Crystal record: PbCdSe2 (Pmc21)

PbCdSe2 was derived from MgCdSe2 (Pmc21) by replacing Mg by Pb.

Method
Our DFT code relaxed the cell in r2SCAN, with our DFT code's soft PAW datasets, plane waves to 500 eV, Gaussian smearing of 0.02 eV. That geometry also served for the hybrid HSE06 (our DFT code). A copy was also relaxed with PBEsol (our DFT code).

Computing times, on virtual CPUs of a shared AMD EPYC server
Method | k-points | One run
r2SCAN (our DFT code) | 6×3×4 | 82 s on 1 CPU
PBEsol (our DFT code) | 6×3×4 | 54 s on 1 CPU
MGGAC (VASP) | 6×3×4 | not given
HSE06 (our DFT code) | 4×2×3 | 73 s on 2 CPUs
One run is the wall time to compute the 8-atom cell from scratch, at fixed geometry with those k-points, plus any analysis of its bands, orbitals and charges, which differs between methods. Semilocal runs correct the energies, forces and stresses of HSE06 (our DFT code) for a coarse k-mesh, and a single run's time leaves them out.

The cell's proportions changed by 32% as it relaxed. A machine-learned potential finds that this structure, once disturbed, distorts and gains at least 29 meV per atom. Spin-orbit coupling is left out of the properties listed below, though the crystal holds Pb. The HSE06 k-mesh is coarse, which can put its gap about 0.05 eV off.

Properties
Property | r2SCAN | HSE06 | PBEsol
Band gap (eV) | 1.53 | 1.92 | 1.05
Formation energy (eV/atom) | −0.620 | n/a | −0.434
Volume per atom (Å³) | 33.07 | n/a | 31.72
Mean static permittivity | n/a | n/a | 13.4
Harmonic-mean electron mass (m_e) | 0.475 | 0.467 | 0.451
Harmonic-mean hole mass (m_e) | 0.61 | 0.57 | 0.55

In r2SCAN the gap is indirect; the valence edge is mainly Se p; the conduction edge is mainly Pb p and Cd s.

Stability
At 0 K, PBEsol finds it unstable against strain.

Structure
data_PbCdSe2
_symmetry_space_group_name_H-M 'Pmc21'
_symmetry_Int_Tables_number 26
_cell_length_a 4.34
_cell_length_b 9.214
_cell_length_c 6.616
_cell_angle_alpha 90
_cell_angle_beta 90
_cell_angle_gamma 90
loop_
_atom_site_label
_atom_site_fract_x
_atom_site_fract_y
_atom_site_fract_z
Pb1 0 0.1757 0.9707
Se1 0 0.1957 0.3991
Se2 0.5 0.6292 0.3971
Cd1 0.5 0.3472 0.4907

Cd has 4 Se at 2.65 to 2.70 Å; Pb has 3 Se at 2.84 to 2.86 Å.